Crystal record: La3YZr4O14 (R-3m)

La3YZr4O14 was derived from La2Hf2O7 (Fd-3m) by replacing Hf by Zr, then replacing 25% of the La by Y in an ordered pattern.

The geometry is from r2SCAN (VASP, 520 eV cutoff) under symmetry constraints. Single-point runs followed with the hybrid HSE06@PBE (GPAW). Values from PBE (Quantum ESPRESSO) follow a separate relaxation.

Computing times, on virtual CPUs of a shared server
Method | k-points | One run
r2SCAN (VASP) | 4×4×4 | not given
PBE (Quantum ESPRESSO) | 4×4×4 | 4.4 min on 8 CPUs
LAK (VASP) | 4×4×4 | not given
HSE06@PBE (GPAW) | 2×2×2 | not given
One run is the wall time to compute the 22-atom cell from scratch, at fixed geometry with those k-points, plus any analysis of its bands, orbitals and charges, which differs between methods.

A machine-learned potential finds that this structure, once disturbed, distorts and gains at least 5 meV per atom.

data_La3YZr4O14
_symmetry_space_group_name_H-M 'R-3m'
_symmetry_Int_Tables_number 166
_cell_length_a 7.594
_cell_length_b 7.594
_cell_length_c 18.586
_cell_angle_alpha 90
_cell_angle_beta 90
_cell_angle_gamma 120
loop_
_atom_site_label
_atom_site_fract_x
_atom_site_fract_y
_atom_site_fract_z
O1 0 0 0.1191
O2 0.0553 0.5276 0.1112
O3 0.3862 0.1931 0.0267
Y1 0 0 0
La1 0 0.5 0.5
Zr1 0 0 0.5
Zr2 0 0.5 0

At 0 K, the machine-learned potential SevenNet-0+D3(BJ) finds it unstable, with imaginary vibration at the zone centre (down to 79i cm⁻¹).

Property | r2SCAN | HSE06@PBE | PBE
Band gap (eV) | 4.23 | 5.47 | 3.72
Formation energy (eV/atom) | −3.860 | n/a | −3.500
Volume per atom (Å³) | 14.06 | n/a | 14.26
Harmonic-mean electron mass (m_e) | 0.896 | n/a | 0.863

In r2SCAN the gap is direct; the valence edge is mainly O p; the conduction edge is mainly Zr d and O p.

The measured lattice constant a is 10.7484 Å (Whittle et al., 2009; on samples of about this composition whose sites are disordered), while r2SCAN gives 10.737 Å for the parent's cell size.